Relaxed structures: BSi2As

Films of BSi2As with (110) faces were cut to different thicknesses. Each has the bulk's composition, and bare surfaces. Indices refer to the conventional cell of the ordered crystal (I-42d). The in-plane lattice was held at the bulk's, and all atoms relaxed.

The (110) surface of BSi2As (I-42d), 3.6 Å film, relaxed in r2SCAN (VASP):
8
Lattice="6.1756 -0.0012 0 -1.9885 5.8467 0 0 0 15.2572" pbc="T T F"
As 6.011 0.043 6.395
B 1.931 3.104 6.832
Si 0.349 2.172 7.275
Si 2.124 4.91 7.503
Si 3.118 1.987 7.754
Si -0.645 5.095 7.983
B 2.925 0.181 8.425
As 5.017 2.966 8.862

The (110) surface of BSi2As (I-42d), 3.6 Å film, relaxed in PBEsol (VASP):
8
Lattice="6.1662 0.0002 0 -1.9841 5.8383 0 0 0 15.2572" pbc="T T F"
As 5.988 0.052 6.368
B 1.929 3.102 6.813
Si 0.35 2.168 7.295
Si 2.135 4.895 7.523
Si 3.127 1.976 7.734
Si -0.642 5.087 7.962
B 2.921 0.183 8.444
As 4.996 2.971 8.89

The (110) surface of BSi2As (I-42d), 5.4 Å film, relaxed in r2SCAN (VASP):
12
Lattice="6.1756 -0.0012 0 -1.9885 5.8467 0 0 0 17.0523" pbc="T T F"
As -1.919 5.742 6.319
B 1.969 3.131 7.11
Si 0.4 2.029 7.219
Si 2.154 5.049 7.246
B 2.926 0.115 8.526
Si 2.867 2.091 8.544
As 4.99 3.059 8.526
Si -0.952 5.382 8.509
Si 0.301 1.891 9.833
Si 2.193 5.104 9.807
B 5.938 0.05 9.942
As 2.215 2.89 10.733

The (110) surface of BSi2As (I-42d), 5.4 Å film, relaxed in PBEsol (VASP):
12
Lattice="6.1662 0.0002 0 -1.9841 5.8383 0 0 0 17.0523" pbc="T T F"
As -1.906 5.731 6.294
B 1.977 3.133 7.092
Si 0.407 2.032 7.198
Si 2.162 5.052 7.243
B 2.923 0.115 8.526
Si 2.843 2.092 8.548
As 4.979 3.059 8.526
Si -0.959 5.393 8.504
Si 2.186 5.085 9.809
Si 0.298 1.88 9.854
B 5.927 0.039 9.96
As 2.218 2.879 10.758

The (110) surface of BSi2As (I-42d), 7.2 Å film, relaxed in r2SCAN (VASP):
16
Lattice="6.1756 -0.0012 0 -1.9885 5.8467 0 0 0 18.8473" pbc="T T F"
As -1.936 5.703 6.486
B 1.978 3.042 6.839
Si 0.303 2.146 6.936
Si 2.111 4.932 7.215
Si 2.994 2.042 8.145
B 3.016 0.081 8.531
As 5.121 2.976 8.592
Si -0.921 5.384 8.691
Si 2.167 5.383 10.156
B 6.104 0.081 10.316
As 2.033 2.976 10.255
Si -0.094 2.042 10.702
Si -0.976 4.933 11.632
Si 3.391 2.146 11.911
B 5.066 3.042 12.008
As 1.151 5.702 12.361

The (110) surface of BSi2As (I-42d), 7.2 Å film, relaxed in PBEsol (VASP):
16
Lattice="6.1662 0.0002 0 -1.9841 5.8383 0 0 0 18.8473" pbc="T T F"
As -1.923 5.669 6.473
B 1.969 3.038 6.812
Si 0.3 2.122 6.961
Si 2.117 4.919 7.234
Si 2.985 2.043 8.128
B 3.014 0.091 8.536
As 5.109 2.986 8.619
Si -0.917 5.406 8.694
As 2.026 2.986 10.229
Si 2.166 5.406 10.153
B 6.097 0.091 10.311
Si -0.098 2.043 10.719
Si -0.966 4.919 11.613
Si 3.383 2.122 11.887
B 5.052 3.038 12.035
As 1.16 5.669 12.374

The (110) surface of BSi2As (I-42d), 9.0 Å film, relaxed in r2SCAN (VASP):
20
Lattice="6.1756 -0.0012 0 -1.9885 5.8467 0 0 0 20.6424" pbc="T T F"
As 4.237 5.651 6.478
Si 0.319 2.089 6.928
B 1.967 3.023 6.896
Si 2.112 4.923 7.221
Si 2.967 2.031 8.233
B 3.003 0.061 8.508
As 5.111 2.965 8.564
Si -0.929 5.366 8.696
Si 2.211 5.304 10.066
B 6.128 0.033 10.321
As 2.088 2.927 10.321
Si -0.124 2.045 10.576
Si -1.193 4.999 11.947
As 3.025 0.052 12.078
B 5.095 2.983 12.134
Si 3.219 2.383 12.409
Si 0.205 2.261 13.421
B 1.958 3.01 13.746
Si 2.312 4.872 13.715
As 0.2 0.015 14.165

The (110) surface of BSi2As (I-42d), 9.0 Å film, relaxed in PBEsol (VASP):
20
Lattice="6.1662 0.0002 0 -1.9841 5.8383 0 0 0 20.6424" pbc="T T F"
As 4.238 5.615 6.462
B 1.967 3.014 6.855
Si 0.334 2.047 6.984
Si 2.11 4.906 7.227
Si 2.946 2.034 8.224
B 2.996 0.068 8.502
As 5.091 2.974 8.585
Si -0.927 5.386 8.698
Si 2.208 5.307 10.048
B 6.113 0.038 10.321
As 2.082 2.926 10.321
Si -0.132 2.04 10.594
Si -1.216 4.983 11.944
As 3.004 0.061 12.058
B 5.082 2.98 12.141
Si 3.204 2.395 12.419
Si 0.216 2.262 13.415
Si 2.352 4.863 13.658
B 1.962 3.006 13.787
As 0.23 0.019 14.181
